Relaxed structures: Cr3Si

In Cr3Si, one Si atom in 8 was replaced by In, Sn or Sb. All runs used one cell of 32 atoms, in which the atoms and the lattice relaxed.

In substituting for Si in Cr3Si (Pm-3n), 1 in 8, relaxed in r2SCAN (VASP):
{"group": "Im-3", "cell": {"a": 9.018}, "sites": [["Cr", "24g", 0, 0.1303, 0.2592], ["Cr", "24g", 0, 0.3736, 0.2506], ["In", "2a", 0, 0, 0], ["Si", "6b", 0, 0, 0.5], ["Si", "8c", 0.25, 0.25, 0.25]]}

In substituting for Si in Cr3Si (Pm-3n), 1 in 8, relaxed in PBEsol (VASP):
{"group": "Im-3", "cell": {"a": 8.998}, "sites": [["Cr", "24g", 0, 0.1293, 0.2589], ["Cr", "24g", 0, 0.3742, 0.2505], ["In", "2a", 0, 0, 0], ["Si", "6b", 0, 0, 0.5], ["Si", "8c", 0.25, 0.25, 0.25]]}

Sn substituting for Si in Cr3Si (Pm-3n), 1 in 8, relaxed in r2SCAN (VASP):
{"group": "Im-3", "cell": {"a": 9.02}, "sites": [["Cr", "24g", 0, 0.1302, 0.2592], ["Cr", "24g", 0, 0.3742, 0.2505], ["Si", "6b", 0, 0, 0.5], ["Si", "8c", 0.25, 0.25, 0.25], ["Sn", "2a", 0, 0, 0]]}

Sn substituting for Si in Cr3Si (Pm-3n), 1 in 8, relaxed in PBEsol (VASP):
{"group": "Im-3", "cell": {"a": 9.001}, "sites": [["Cr", "24g", 0, 0.1293, 0.2589], ["Cr", "24g", 0, 0.3746, 0.2505], ["Si", "6b", 0, 0, 0.5], ["Si", "8c", 0.25, 0.25, 0.25], ["Sn", "2a", 0, 0, 0]]}

Sb substituting for Si in Cr3Si (Pm-3n), 1 in 8, relaxed in r2SCAN (VASP):
{"group": "Im-3", "cell": {"a": 9.018}, "sites": [["Cr", "24g", 0, 0.13, 0.2588], ["Cr", "24g", 0, 0.3747, 0.2506], ["Sb", "2a", 0, 0, 0], ["Si", "6b", 0, 0, 0.5], ["Si", "8c", 0.25, 0.25, 0.25]]}

Sb substituting for Si in Cr3Si (Pm-3n), 1 in 8, relaxed in PBEsol (VASP):
{"group": "Im-3", "cell": {"a": 8.999}, "sites": [["Cr", "24g", 0, 0.1292, 0.2585], ["Cr", "24g", 0, 0.3749, 0.2505], ["Sb", "2a", 0, 0, 0], ["Si", "6b", 0, 0, 0.5], ["Si", "8c", 0.25, 0.25, 0.25]]}
